C24H15F6O8SbS8 (P-1)

This crystal was modelled from C24H15F6O8PS8 (P-1) by replacing P by Sb.

How was it computed?
We optimised the atoms and lattice with plane-wave HSE06+D3 in VASP, keeping the symmetry. For comparison we relaxed it with r2SCAN+D3(BJ) (our DFT code).

Computing times, on virtual CPUs of a shared AMD EPYC server
Method | k-points | One run
HSE06+D3 (VASP) | 2×2×2 | not given
r2SCAN+D3(BJ) (our DFT code) | 3×3×2 | 1.7 min on 2 CPUs
r2SCAN+rVV10 (our DFT code) | 3×3×2 | 47 s on 2 CPUs
One run is the wall time to compute the 62-atom cell from scratch, at fixed geometry with those k-points, plus any analysis of its bands, orbitals and charges, which differs between methods. Semilocal runs correct the energies, forces and stresses of HSE06+D3 (VASP) for a coarse k-mesh, and a single run's time leaves them out.

Spin-orbit coupling is left out of the properties listed below, though the crystal holds Sb. The formation energy's elemental references include diamond-cubic C and the S8 molecule. HSE06+D3 (VASP): In tests on layered crystals, this functional mostly had a layer's own lattice within 1%, but put the layers 2 to 3% too far apart. The HSE06+D3 k-mesh is coarse, which can put its gap about 0.05 eV off.

What does the calculation predict?
Property | HSE06+D3 | r2SCAN+D3(BJ)
Band gap (eV) | 0.35 | 0.18
Formation energy (eV/atom) | n/a | −0.489
Volume per atom (Å³) | 11.99 | 11.56

In HSE06+D3 the valence edge is mainly S p and C p; the conduction edge is mainly S p and C p. LMBJ in the program VASP has no result, as it failed a test of convergence. The hybrid revM06 in the program VASP has no result, as it failed a test of convergence.

What is known of its stability?
At 0 K, rVV10 in our DFT code finds it unstable, with imaginary vibration at the zone centre (down to 918i cm⁻¹).

Where are the atoms?
The crystal is triclinic (P-1). Its primitive cell in POSCAR format:
C24H15F6O8SbS8
1.0
7.1991 -0.0485 -0.1194
1.8095 10.508 0.0048
0.6366 4.6576 9.819
H C O F Sb S
15 24 8 6 1 8
Direct
0.5009 0.804 0.9778
0.4991 0.196 0.0222
0.7276 0.7208 0.0579
0.2724 0.2792 0.9421
0.5425 0.8367 0.1895
0.4575 0.1633 0.8105
0.3607 0.7357 0.2071
0.6393 0.2643 0.7929
0.9109 0.7522 0.8699
0.0891 0.2478 0.1301
0.7854 0.6739 0.463
0.2146 0.3261 0.537
0 0.5 0
0.932 0.3841 0.7781
0.068 0.6159 0.2219
0.8213 0.8486 0.6582
0.1787 0.1514 0.3418
0.5911 0.4837 0.1975
0.4089 0.5163 0.8025
0.6273 0.5019 0.309
0.3727 0.4981 0.691
0.7348 0.0942 0.4615
0.2652 0.9058 0.5385
0.6916 0.2385 0.3847
0.3084 0.7615 0.6153
0.7885 0.8277 0.5429
0.2115 0.1723 0.4571
0.8628 0.5799 0.6745
0.1372 0.4201 0.3255
0.903 0.5987 0.7928
0.097 0.4013 0.2072
0.5764 0.721 0.0681
0.4236 0.279 0.9319
0.5112 0.7385 0.194
0.4888 0.2615 0.806
0.8791 0.7352 0.7826
0.1209 0.2648 0.2174
0.8077 0.6922 0.5512
0.1923 0.3078 0.4488
0.9625 0.4837 0.902
0.0375 0.5163 0.098
0.8844 0.4479 0.6861
0.1156 0.5521 0.3139
0.5372 0.59 0.0751
0.4628 0.41 0.9249
0.611 0.6274 0.3131
0.389 0.3726 0.6869
0.8565 0.1218 0.0662
0.1435 0.8782 0.9338
0.7755 0.9798 0.9296
0.2245 0.0202 0.0704
0.029 0.1586 0.8342
0.971 0.8414 0.1658
0 0 0
0.6266 0.313 0.2151
0.3734 0.687 0.7849
0.7035 0.3531 0.4549
0.2965 0.6469 0.5451
0.7899 0.0222 0.6328
0.2101 0.9778 0.3672
0.7413 0.977 0.3922
0.2587 0.023 0.6078